Crystal record: Pd2CoNiTi2Si2 (Pm)

Pd2CoNiTi2Si2 was derived from PdNiGeSi (Pm; itself made from NiSi by substitution) by making a 1 + 1 superlattice of Ni and Co (001) planes (on the ordered crystal's own axes), then replacing Ge by Ti.

GPAW relaxed the cell in PBEsol, with GPAW's PBE PAW data sets, plane waves to 650 eV, Gaussian smearing of 0.1 eV. That geometry also served for LAK (VASP). A copy was also relaxed with PBE (VASP).

Computing times, on virtual CPUs of a shared server
Method | k-points | One run
PBEsol (GPAW) | 10×6×6 | 2.2 min on 8 CPUs
PBE (VASP) | 10×6×6 | not given
LAK (VASP) | 10×6×6 | not given
One run is the wall time to compute the 8-atom cell from scratch, at fixed geometry with those k-points, plus any analysis of its bands, orbitals and charges, which differs between methods.

The cell's proportions changed by 37% as it relaxed. A machine-learned potential finds that this structure, once disturbed, distorts and gains at least 36 meV per atom. The density of states is a broadened average over interpolated bands, and can be 20% or more from the value at the Fermi level itself. The properties listed below are for a state with no moment on Co or Ni.

The crystal is monoclinic (Pm). Its primitive cell in extended XYZ format, in Å:
8
Lattice="4.0676 0 0 0 4.9564 0.0766 0 0.0594 5.2694" pbc="T T T"
Si 0 0.75 3.385
Si 0 3.322 4.537
Co 0 2.68 1.762
Ni 2.034 4.602 4.608
Ti 2.034 4.38 2.22
Ti 2.034 2.006 0.637
Pd 2.034 2.109 3.413
Pd 0 0.212 0.82

Method | Formation energy (eV/atom) | Volume per atom (Å³) | Density of states at E_F (states/eV per atom)
PBEsol | −0.471 | 13.28 | 0.67
LAK | n/a | n/a | 0.60
PBE | −0.412 | 13.77 | 0.71

It has no band gap in PBEsol, and the states at the Fermi level are mainly Ti d and Co d. The machine-learned potential MACE-MPA-0 has no result, as it relaxes the crystal to another structure.